Relaxed structures: Mg5ZnO6

One point defect at a time was put into Mg5ZnO6: O vacancy (site 3 of 4); Mg vacancy (site 2 of 3). The perfect cell has 24 atoms. Its lattice was held, and the atoms relaxed.

Mg5ZnO6 (P2/m), relaxed in LDA (CP2K):
{"group": "P2/m", "cell": {"a": 5.147, "b": 2.973, "c": 7.278, "beta": 90.02}, "sites": [["Mg", "1e", 0.5, 0.5, 0], ["Mg", "2m", 0.3322, 0, 0.3351], ["Mg", "2n", 0.1667, 0.5, 0.668], ["O", "1c", 0, 0, 0.5], ["O", "1h", 0.5, 0.5, 0.5], ["O", "2m", 0.3372, 0, 0.8316], ["O", "2n", 0.1692, 0.5, 0.1698], ["Zn", "1a", 0, 0, 0]]}

A neutral O vacancy (site 3 of 4) in Mg5ZnO6 (P2/m), 24-atom cell, relaxed in PBE (VASP):
23
Lattice="0.0014 3.0161 5.219 -0.0014 3.0161 -5.219 -7.3811 3.0161 -0.0003" pbc="T T T"
O -1.271 3.009 -3.448
O -3.736 4.524 -2.655
Mg -0.083 1.508 -2.469
O -6.135 6.021 -1.834
Mg -2.469 3.011 -1.724
Mg -2.469 6.037 -1.724
O -1.289 1.508 -0.86
Mg -4.962 4.524 -0.897
O -1.339 4.524 -0.932
O -3.735 3.008 -0.015
O -3.735 6.04 -0.015
Zn -7.25 6.238 0.124
Zn -7.25 8.843 0.124
Mg -2.422 1.508 0.845
Mg -2.44 4.524 0.848
O -6.117 4.524 0.872
Mg -4.865 3.056 1.734
Mg -4.865 5.992 1.734
O -1.27 3.023 1.771
Mg -0.025 1.508 2.591
O -3.682 4.524 2.593
O -6.134 6.043 3.385
Mg -4.911 4.524 4.276

A neutral O vacancy (site 3 of 4) in Mg5ZnO6 (P2/m), 24-atom cell, relaxed in LDA (CP2K):
23
Lattice="-0.0005 2.9734 5.1472 0.0005 2.9734 -5.1472 -7.2776 2.9734 0.0023" pbc="T T T"
O -1.247 2.966 -3.405
O -3.673 4.46 -2.607
Mg -0.066 1.487 -2.461
O -6.052 5.939 -1.792
Mg -2.432 2.967 -1.702
Mg -2.432 5.953 -1.702
Mg -4.89 4.46 -0.875
O -1.297 4.46 -0.91
O -1.242 1.487 -0.837
O -3.672 2.968 -0.01
O -3.672 5.952 -0.01
Zn -7.172 6.127 0.102
Zn -7.172 8.74 0.102
Mg -2.39 1.487 0.837
Mg -2.411 4.46 0.841
O -6.046 4.46 0.856
Mg -4.813 3.003 1.71
O -1.247 2.981 1.742
Mg -4.813 5.917 1.71
Mg -0.024 1.487 2.55
O -3.631 4.46 2.565
O -6.053 5.955 3.355
Mg -4.856 4.46 4.237

A neutral Mg vacancy (site 2 of 3) in Mg5ZnO6 (P2/m), 24-atom cell, spin-polarized, relaxed in PBE (VASP):
{"group": "C2/m", "cell": {"a": 10.438, "b": 6.032, "c": 9.039, "beta": 125.25}, "sites": [["Mg", "2b", 0, 0.5, 0], ["Mg", "4i", 0.1621, 0, 0.6583], ["Mg", "4i", 0.1709, 0.5, 0.6731], ["Mg", "8j", 0.0827, 0.2468, 0.3289], ["O", "4h", 0, 0.2524, 0.5], ["O", "4i", 0.0761, 0.5, 0.8285], ["O", "4i", 0.0875, 0, 0.825], ["O", "4i", 0.2473, 0, 0.4946], ["O", "8j", 0.1766, 0.2629, 0.1749], ["Zn", "4e", 0.25, 0.25, 0]]}
